Computed properties of Pd2LiBi (P4/mmm)

Pd2LiBi was derived from Pd2AgBi (Fm-3m) by replacing Ag by Li, then rearranging the Li and Bi atoms into a pattern of space group P4/mmm.

How was it computed?
VASP relaxed the cell in PBEsol, with PBE PAW potentials (Li_sv, Pd, Bi_d), a 520 eV cutoff, Gaussian smearing of 0.1 eV. A copy was also relaxed with the machine-learned potential PET-OMat-S.

Computing times, on virtual CPUs of a shared server
Method | k-points | One run
PBEsol (VASP) | 11×11×6 | 60 s on 1 CPU
PET-OMat-S | n/a | under 1 s on 1 CPU
One run is the wall time to compute the 4-atom cell from scratch, at fixed geometry with those k-points, plus any analysis of its bands, orbitals and charges, which differs between methods.

The density of states is a broadened average over interpolated bands, and can be 20% or more from the value at the Fermi level itself. The Fermi velocity is from interpolated bands, which at times puts it 10 to 20% too low.

Where are the atoms?
data_Pd2LiBi
_symmetry_space_group_name_H-M 'P4/mmm'
_symmetry_Int_Tables_number 123
_cell_length_a 3.405
_cell_length_b 3.405
_cell_length_c 5.896
_cell_angle_alpha 90
_cell_angle_beta 90
_cell_angle_gamma 90
loop_
_atom_site_label
_atom_site_fract_x
_atom_site_fract_y
_atom_site_fract_z
Pd1 0.5 0.5 0.2679
Li1 0 0 0.5
Bi1 0 0 0

What does the calculation predict?
Property | PBEsol | PET-OMat-S
Formation energy (eV/atom) | −0.308 | −0.330
Volume per atom (Å³) | 17.08 | 17.94
Bulk modulus (GPa) | n/a | 85
Density of states at E_F (states/eV per atom) | 0.42 | n/a
Highest phonon at Γ (cm⁻¹) | 379 | 364
Mean Fermi velocity (10⁵ m/s) | 4.9 | n/a

It has no band gap in PBEsol.

What is known of its stability?
At 0 K, PBEsol finds almost no stiffness against one strain.